Computed properties of HfIr2 (Fd-3m)

This crystal was derived from CeCo2 (Fd-3m) by replacing Ce by Hf, then replacing Co by Ir.

How was it computed?
The geometry is from PBEsol (Quantum ESPRESSO, 45 Ry cutoff) under symmetry constraints. Values from the machine-learned potential PET-OMat-S and r2SCAN (VASP) follow a separate relaxation.

Computing times, on virtual CPUs of a shared server
Method | k-points | One run
PBEsol (Quantum ESPRESSO) | 9×9×9 | 2.2 min on 2 CPUs
r2SCAN (VASP) | 9×9×9 | not given
PET-OMat-S | n/a | under 1 s on 1 CPU
One run is the wall time to compute the 6-atom cell from scratch, at fixed geometry with those k-points, plus any analysis of its bands, orbitals and charges, which differs between methods.

A machine-learned potential finds that this structure, once disturbed, distorts and gains at least 86 meV per atom. The density of states is a broadened average over interpolated bands, and can be 20% or more from the value at the Fermi level itself.

Where are the atoms?
The crystal is cubic (Fd-3m). Its primitive cell in JSON:
{"lattice_angstrom": [[0.0, 3.6601, 3.6601], [3.6601, 0.0, 3.6601], [3.6601, 3.6601, 0.0]], "species": ["Ir", "Ir", "Ir", "Ir", "Hf", "Hf"], "fractional": [[0.625, 0.625, 0.125], [0.625, 0.125, 0.625], [0.625, 0.625, 0.625], [0.125, 0.625, 0.625], [0.25, 0.25, 0.25], [0.0, 0.0, 0.0]]}

What is known of its stability?
At 0 K, PBEsol finds it unstable, with imaginary vibration at the zone centre (down to 88i cm⁻¹).

What does the calculation predict?
Property | Method and value
Formation energy (eV/atom) | PBEsol gives −0.651, PET-OMat-S gives −0.667, r2SCAN gives −0.724
Volume per atom (Å³) | PBEsol gives 16.34, PET-OMat-S gives 16.87, r2SCAN gives 16.59
Bulk modulus (GPa) | PBEsol gives 281, PET-OMat-S gives 249
Density of states at E_F (states/eV per atom) | PBEsol gives 0.88, r2SCAN gives 0.87
Shear modulus (GPa) | PBEsol gives 140, PET-OMat-S gives 94

It has no band gap in PBEsol.